Relaxed structures: In2TeS

Hydrostatic pressure was applied to In2TeS. The atoms and the lattice relaxed at each pressure.

In2TeS (R-3m), at 0.5 GPa, relaxed in PBE (VASP):
{"group": "R-3m", "cell": {"a": 4.236, "c": 20.573}, "sites": [["In", "6c", 0, 0, 0.2587], ["S", "3a", 0, 0, 0], ["Te", "3b", 0, 0, 0.5]]}

In2TeS (R-3m), at 1 GPa, relaxed in PBE (VASP):
{"group": "R-3m", "cell": {"a": 4.222, "c": 20.502}, "sites": [["In", "6c", 0, 0, 0.2587], ["S", "3a", 0, 0, 0], ["Te", "3b", 0, 0, 0.5]]}

In2TeS (R-3m), at 1.5 GPa, relaxed in PBE (VASP):
{"group": "R-3m", "cell": {"a": 4.211, "c": 20.422}, "sites": [["In", "6c", 0, 0, 0.2588], ["S", "3a", 0, 0, 0], ["Te", "3b", 0, 0, 0.5]]}
